Li12Ga4SO11 (Amm2)

This crystal was derived from Li3AuO3 (P42/mnm) by replacing 8.33% of the O by S in an ordered pattern, then replacing Au by Mn, then replacing Mn by Ga.

Method
Structure relaxed by PBEsol in our DFT code. Also run on that structure: the hybrid B3LYP (VASP).

Computing times, on virtual CPUs of a shared Intel Xeon (Granite Rapids) server
Method | k-points | One run
PBEsol (our DFT code) | 3×3×6 | 2.1 min on 1 CPU
r2SCAN+rVV10 (our DFT code) | 3×3×6 | 2.1 min on 1 CPU
B3LYP (VASP) | 1×1×4 | not given
One run is the wall time to compute the 28-atom cell from scratch, at fixed geometry with those k-points, plus any analysis of its bands, orbitals and charges, which differs between methods.

A machine-learned potential finds that this structure, once disturbed, distorts and gains at least 28 meV per atom. The B3LYP k-mesh misses a band edge, which was reached by a step of 0.08 eV along the PBEsol bands. The formation energy's elemental references include the S8 molecule.

Structure
data_Li12Ga4SO11
_symmetry_space_group_name_H-M 'Amm2'
_symmetry_Int_Tables_number 38
_cell_length_a 3.541
_cell_length_b 13
_cell_length_c 13.055
_cell_angle_alpha 90
_cell_angle_beta 90
_cell_angle_gamma 90
loop_
_atom_site_label
_atom_site_fract_x
_atom_site_fract_y
_atom_site_fract_z
Li1 0 0.2327 0.3617
Li2 0.5 0.1493 0.2344
Li3 0.5 0.3743 0.2719
Li4 0 0.2834 0.1215
Li5 0 0 0.2062
Li6 0.5 0.1696 0.494
Li7 0 0 0.8259
S1 0.5 0 0.1071
O1 0.5 0 0.8933
O2 0 0.4022 0.0062
O3 0 0.1063 0.2966
O4 0.5 0.2803 0.3857
O5 0.5 0.2246 0.0969
O6 0 0.3953 0.2174
Ga1 0 0 0.62
Ga2 0.5 0.3746 0.4903
Ga3 0 0 0.3939

Stability
At 0 K, PBEsol finds it unstable, with imaginary vibration at the zone centre (down to 93i cm⁻¹).

Properties
Band gap (eV): PBEsol gives 1.76, B3LYP gives 3.47
Formation energy (eV/atom): PBEsol gives −1.738
Volume per atom (Å³): PBEsol gives 10.73
Harmonic-mean electron mass (m_e): PBEsol gives 0.494

In PBEsol the gap is indirect; the valence edge is mainly O p.